Relaxed structures: Sc2InAlN4

Shear strain was applied to Sc2InAlN4 between [100] and [010]. The strain is the decrease of the right angle between them, in hundredths of a radian. Indices refer to the conventional cell of the ordered crystal (C2/m). On the hexagonal axes of the simpler crystal in which Al and In aren't told apart, [010] is of the type <11-20>. Only the atoms relaxed in the strained cells.

Sc2InAlN4 (C2/m), +1.5% shear strain between [100] and [010], relaxed in PBE (VASP):
{"group": "P-1", "cell": {"a": 3.18, "b": 5.392, "c": 5.527, "alpha": 100.17, "beta": 90.16, "gamma": 106.29}, "sites": [["Al", "1f", 0.5, 0, 0.5], ["In", "1a", 0, 0, 0], ["N", "2i", 0.1227, 0.2368, 0.3898], ["N", "2i", 0.3716, 0.7449, 0.1456], ["Sc", "2i", 0.249, 0.5004, 0.7461]]}

Sc2InAlN4 (C2/m), +3% shear strain between [100] and [010], relaxed in PBE (VASP):
{"group": "P-1", "cell": {"a": 3.18, "b": 5.37, "c": 5.527, "alpha": 100.16, "beta": 90.32, "gamma": 105.5}, "sites": [["Al", "1f", 0.5, 0, 0.5], ["In", "1a", 0, 0, 0], ["N", "2i", 0.1269, 0.237, 0.3898], ["N", "2i", 0.3708, 0.7449, 0.1456], ["Sc", "2i", 0.2479, 0.5005, 0.7461]]}

Sc2InAlN4 (C2/m), +4.5% shear strain between [100] and [010], relaxed in PBE (VASP):
{"group": "P-1", "cell": {"a": 3.18, "b": 5.348, "c": 5.527, "alpha": 100.16, "beta": 90.48, "gamma": 104.7}, "sites": [["Al", "1f", 0.5, 0, 0.5], ["In", "1a", 0, 0, 0], ["N", "2i", 0.1311, 0.2373, 0.3898], ["N", "2i", 0.3699, 0.7448, 0.1455], ["Sc", "2i", 0.2468, 0.5005, 0.7461]]}
